Relaxed structures: Zr

One point defect at a time was put into pure Zr: Zr vacancy; Zr interstitial; N interstitial. The perfect cell has 36 atoms. Its lattice was held, and the atoms relaxed.

A neutral Zr interstitial in Zr (P63/mmc), 36-atom cell, relaxed in PBE (VASP):
{"group": "P-3m1", "cell": {"a": 9.697, "c": 10.342}, "sites": [["Zr", "1a", 0, 0, 0], ["Zr", "6i", 0.11, 0.555, 0.3632], ["Zr", "6i", 0.1134, 0.2268, 0.3734], ["Zr", "6i", 0.1159, 0.5579, 0.8673], ["Zr", "6i", 0.1282, 0.2564, 0.8448], ["Zr", "6i", 0.2194, 0.4388, 0.1116], ["Zr", "6i", 0.2269, 0.4538, 0.6072]]}

A neutral N interstitial in Zr (P63/mmc), 36-atom cell, relaxed in PBE (VASP):
{"group": "P-3m1", "cell": {"a": 9.697, "c": 10.342}, "sites": [["N", "1a", 0, 0, 0], ["Zr", "6i", 0.1096, 0.2191, 0.8752], ["Zr", "6i", 0.1107, 0.5553, 0.3749], ["Zr", "6i", 0.1112, 0.5556, 0.874], ["Zr", "6i", 0.1117, 0.2235, 0.375], ["Zr", "6i", 0.2226, 0.4452, 0.6251], ["Zr", "6i", 0.2231, 0.4461, 0.1267]]}
